MgCdZn2Si2O8 (C2)

MgCdZn2Si2O8 was modelled from CdZnSiO4 (I212121; itself made from Zn2SiO4 by substitution) by replacing 50% of the Cd by Mg in an ordered pattern.

Quantum ESPRESSO relaxed the cell in PBEsol, with GBRV 1.5 ultrasoft PBEsol pseudopotentials, cutoffs of 45 Ry for the orbitals and 360 Ry for the density, and Gaussian smearing of 0.02 eV. That geometry also served for the hybrid HSE06 (VASP). A copy was also relaxed with the machine-learned potential MACE-MPA-0+D3(BJ).

Computing times, on virtual CPUs of a shared Intel Xeon server
Method | k-points | One run
PBEsol (Quantum ESPRESSO) | 5×5×5 | 2.9 min on 4 CPUs
r2SCAN (VASP) | 5×5×5 | not given
HSE06 (VASP) | 3×3×3 | not given
MACE-MPA-0+D3(BJ) | n/a | under 1 s on 1 CPU
One run is the wall time to compute the 14-atom cell from scratch, at fixed geometry with those k-points, plus any analysis of its bands, orbitals and charges, which differs between methods.

Monoclinic, C2 (No. 5), with a = 9.668 Å, b = 6.984 Å, c = 6.581 Å, β = 131.2°
O 4c (0.061, 0.486, 0.816), 4c (0.259, 0.202, 0.738), 4c (0.062, 0.003, 0.818), 4c (0.244, 0.310, 0.275)
Si 4c (0.247, 0.501, 0.135)
Zn 4c (0.079, 0.245, 0.339)
Mg 2a (0, 0.841, 0)
Cd 2b (0, 0.664, 1/2)

At 0 K, MACE-MPA-0+D3(BJ) finds no imaginary vibration at the zone centre. Its PBEsol energy of mixing from CdZnSiO4 and MgZnSiO4 in the I212121 structure is +11 meV/atom.

Band gap (eV): PBEsol gives 2.58, HSE06 gives 4.43
Formation energy (eV/atom): PBEsol gives −2.202, MACE-MPA-0+D3(BJ) gives −2.331
Volume per atom (Å³): PBEsol gives 11.95, MACE-MPA-0+D3(BJ) gives 11.75
Bulk modulus (GPa): MACE-MPA-0+D3(BJ) gives 85

In PBEsol the gap is indirect; the valence edge is mainly O p.